BaTiSn2O6 (P4mm)

This crystal was built from BaZrSn2O6 (P4mm; itself made from BaPbZrTiO6 by substitution) by replacing Zr by Ti.

How was it computed?
We optimised the atoms and lattice with plane-wave PBEsol in VASP, keeping the symmetry. We then ran the hybrid HSE06 (VASP) and local-orbital PBEsol+U (SIESTA; U = 3.5 eV on Ti 3d) on the result. For comparison we relaxed it with the machine-learned potential MACE-MPA-0.

Computing times, on virtual CPUs of a shared Intel Xeon server
Method | k-points | One run
PBEsol (VASP) | 7×7×3 | not given
PBEsol+U (SIESTA) | 7×7×3 | 76 s on 4 CPUs
OFR2 (VASP) | 7×7×3 | not given
r2SCAN (GPAW) | 7×7×3 | not given
r2SCANh (VASP) | 4×4×2 | not given
HSE06 (VASP) | 4×4×2 | not given
MACE-MPA-0 | n/a | under 1 s on 1 CPU
One run is the wall time to compute the 10-atom cell from scratch, at fixed geometry with those k-points, plus any analysis of its bands, orbitals and charges, which differs between methods. Semilocal runs correct the energies, forces and stresses of HSE06 (VASP) for a coarse k-mesh, and a single run's time leaves them out.

A machine-learned potential finds that this structure, once disturbed, distorts and gains at least 16 meV per atom. The HSE06 k-mesh is coarse, which can put its gap about 0.05 eV off. A review of the runs doubts the band gap, harmonic-mean electron mass, volume per atom and formation energy from OFR2 (VASP), r2SCAN (GPAW) and MACE-MPA-0, as this method may have relaxed the cell to another structure than the given one.

Where are the atoms?
Tetragonal, P4mm (No. 99), with a = 4.006 Å, c = 8.180 Å
O 2c (0, 1/2, 0.265), 2c (0, 1/2, 0.757), 1b (1/2, 1/2, 0.037), 1b (1/2, 1/2, 0.506)
Ti 1b (1/2, 1/2, 0.280)
Sn 1b (1/2, 1/2, 0.789), 1a (0, 0, 0.071)
Ba 1a (0, 0, 0.533)

Ti has 6 O at 1.85 to 2.01 Å.

What is known of its stability?
At 0 K, MACE-MPA-0 finds it unstable, with imaginary vibration at the zone centre (down to 101i cm⁻¹).

What does the calculation predict?
Property | Method and value
Band gap (eV) | PBEsol gives 1.32, HSE06 gives 2.48, PBEsol+U gives 1.56
Formation energy (eV/atom) | PBEsol gives −2.318, MACE-MPA-0 gives −2.358
Volume per atom (Å³) | PBEsol gives 13.12, MACE-MPA-0 gives 14.45
Harmonic-mean electron mass (m_e) | PBEsol+U gives 0.310

In PBEsol the gap is indirect; the valence edge is mainly O p and Sn s; the conduction edge is mainly Ti d.